Fe4Mn2CoPt (P4/mmm)

This crystal was built from Fe4Co3Ni (P4/mmm; itself made from CoFe by substitution) by replacing Ni by Pt, then replacing 66.7% of the Co by Mn in an ordered pattern.

PBE: plane-wave DFT, gave the structure
PET-OMat-S: machine-learned potential, relaxed for itself
r2SCAN: meta-GGA DFT, relaxed for itself

Computing times, on virtual CPUs of a shared Intel Xeon (Granite Rapids) server
Method | k-points | One run
PBE | 7×7×14 | 1.7 min on 4 CPUs
r2SCAN | 7×7×14 | 1.9 min on 4 CPUs
PET-OMat-S | n/a | under 1 s on 1 CPU
One run is the wall time to compute the 8-atom cell from scratch, at fixed geometry with those k-points, plus any analysis of its bands, orbitals and charges, which differs between methods.

The density of states is a broadened average over interpolated bands, and can be 20% or more from the value at the Fermi level itself. The formation energy's elemental references include antiferromagnetic fcc Mn. Bulk Fe4Mn2CoPt was computed with parallel spins. At its relaxed geometry under PBE, the lower of two antiparallel starts ends within 15 meV per magnetic atom, so the true order is left open.

The crystal is tetragonal (P4/mmm). Its primitive cell in POSCAR format:
Fe4Mn2CoPt
1.0
0 0 5.8491
-5.8491 0 0
0 -2.8824 0
Fe Co Mn Pt
4 1 2 1
Direct
0.7387 0.7387 0
0.7387 0.2613 0
0.2613 0.7387 0
0.2613 0.2613 0
0.5 0.5 0.5
0.5 0 0.5
0 0.5 0.5
0 0 0.5

Property | PBE | PET-OMat-S | r2SCAN
Formation energy (eV/atom) | 0.047 | 0.035 | −0.066
Spin moment per atom (μB) | 2.17 | n/a | 2.60
Volume per atom (Å³) | 12.33 | 12.06 | 12.72
Bulk modulus (GPa) | n/a | 182 | n/a
Density of states within 0.4 eV of E_F (states/eV per atom) | 1.14 | n/a | 0.71

It has no band gap in PBE, and the states at the Fermi level are mainly Fe d and Mn d.

At 0 K, PET-OMat-S finds no imaginary vibration in a supercell of 16 atoms. In PBE it is unstable against its elements.